Relaxed structures: Pd4AgAuSn2

In Pd4AgAuSn2, every Au atom was replaced by Ni or Cu. Each began in the structure of Pd4AgAuSn2, and the atoms and the lattice relaxed within its symmetry.

Pd4AgAuSn2 (P4/nmm), relaxed in r2SCAN (VASP):
{"group": "P4/nmm", "origin": 2, "cell": {"a": 4.52, "c": 13.177}, "sites": [["Ag", "2c", 0.25, 0.25, 0.3753], ["Au", "2c", 0.25, 0.25, 0.8746], ["Pd", "2a", 0.25, 0.75, 0], ["Pd", "2b", 0.25, 0.75, 0.5], ["Pd", "4f", 0.25, 0.75, 0.2507], ["Sn", "2c", 0.25, 0.25, 0.1254], ["Sn", "2c", 0.25, 0.25, 0.6246]]}

Pd4AgAuSn2 (P4/nmm), relaxed in PBEsol (VASP):
{"group": "P4/nmm", "origin": 2, "cell": {"a": 4.478, "c": 13.077}, "sites": [["Ag", "2c", 0.25, 0.25, 0.3753], ["Au", "2c", 0.25, 0.25, 0.8746], ["Pd", "2a", 0.25, 0.75, 0], ["Pd", "2b", 0.25, 0.75, 0.5], ["Pd", "4f", 0.25, 0.75, 0.2508], ["Sn", "2c", 0.25, 0.25, 0.1256], ["Sn", "2c", 0.25, 0.25, 0.6244]]}

Pd4NiAgSn2 (P4/nmm), relaxed in PBEsol (VASP):
{"group": "P4/nmm", "origin": 2, "cell": {"a": 4.082, "c": 14.876}, "sites": [["Ag", "2c", 0.25, 0.25, 0.3705], ["Ni", "2c", 0.25, 0.25, 0.8806], ["Pd", "2a", 0.25, 0.75, 0], ["Pd", "2b", 0.25, 0.75, 0.5], ["Pd", "4f", 0.25, 0.75, 0.2402], ["Sn", "2c", 0.25, 0.25, 0.1205], ["Sn", "2c", 0.25, 0.25, 0.63]]}

Pd4CuAgSn2 (P4/nmm), relaxed in PBEsol (VASP):
{"group": "P4/nmm", "origin": 2, "cell": {"a": 4.412, "c": 12.926}, "sites": [["Ag", "2c", 0.25, 0.25, 0.3705], ["Cu", "2c", 0.25, 0.25, 0.8792], ["Pd", "2a", 0.25, 0.75, 0], ["Pd", "2b", 0.25, 0.75, 0.5], ["Pd", "4f", 0.25, 0.75, 0.2388], ["Sn", "2c", 0.25, 0.25, 0.1199], ["Sn", "2c", 0.25, 0.25, 0.6299]]}

Pd4NiAgSn2 (P4/nmm), held on the lattice of Pd4AgAuSn2, relaxed in r2SCAN (VASP):
{"group": "P4/nmm", "origin": 2, "cell": {"a": 4.518, "c": 13.187}, "sites": [["Ag", "2c", 0.25, 0.25, 0.369], ["Ni", "2c", 0.25, 0.25, 0.8809], ["Pd", "2a", 0.25, 0.75, 0], ["Pd", "2b", 0.25, 0.75, 0.5], ["Pd", "4f", 0.25, 0.75, 0.2347], ["Sn", "2c", 0.25, 0.25, 0.1163], ["Sn", "2c", 0.25, 0.25, 0.6337]]}

Pd4NiAgSn2 (P4/nmm), held on the lattice of Pd4AgAuSn2, relaxed in PBEsol (VASP):
{"group": "P4/nmm", "origin": 2, "cell": {"a": 4.477, "c": 13.078}, "sites": [["Ag", "2c", 0.25, 0.25, 0.3693], ["Ni", "2c", 0.25, 0.25, 0.8804], ["Pd", "2a", 0.25, 0.75, 0], ["Pd", "2b", 0.25, 0.75, 0.5], ["Pd", "4f", 0.25, 0.75, 0.2358], ["Sn", "2c", 0.25, 0.25, 0.1169], ["Sn", "2c", 0.25, 0.25, 0.633]]}
